Computed properties of Ag2CuAl (I-4m2)

The starting structure is that of Cu (Fm-3m), with 1/2 of the Cu replaced by Ag and 1/4 of the Cu replaced by Al in one ordered arrangement.

How was it computed?
We optimised the atoms and lattice with plane-wave PBEsol in GPAW, keeping the symmetry. For comparison we relaxed it with the machine-learned potential PET-OMat-S.

Computing times, on virtual CPUs of a shared server
Method | k-points | One run
PBEsol (GPAW) | 12×12×12 | 2.8 min on 2 CPUs
PET-OMat-S | n/a | under 1 s on 1 CPU
One run is the wall time to compute the 4-atom cell from scratch, at fixed geometry with those k-points, plus any analysis of its bands, orbitals and charges, which differs between methods.

The density of states is a broadened average over interpolated bands, and can be 20% or more from the value at the Fermi level itself. The Fermi velocity is from interpolated bands, which at times puts it 10 to 20% too low.

Where are the atoms?
The crystal is tetragonal, I-4m2 (No. 119), with a = 3.856 Å, c = 7.994 Å. Its sites are Al 2c (0, 1/2, 1/4); Cu 2b (0, 0, 1/2); Ag 2a (0, 0, 0), 2d (1/2, 0, 1/4).

What does the calculation predict?
Formation energy (eV/atom): PBEsol gives −0.082, PET-OMat-S gives −0.050
Volume per atom (Å³): PBEsol gives 14.86, PET-OMat-S gives 15.54
Density of states at E_F (states/eV per atom): PBEsol gives 0.31
Highest phonon at Γ (cm⁻¹): PET-OMat-S gives 215
Mean Fermi velocity (10⁵ m/s): PBEsol gives 10.0

It has no band gap in PBEsol.

What is known of its stability?
At 0 K, PBEsol in the program VASP finds no imaginary vibration at the zone centre, though PET-OMat-S finds almost no stiffness against one strain.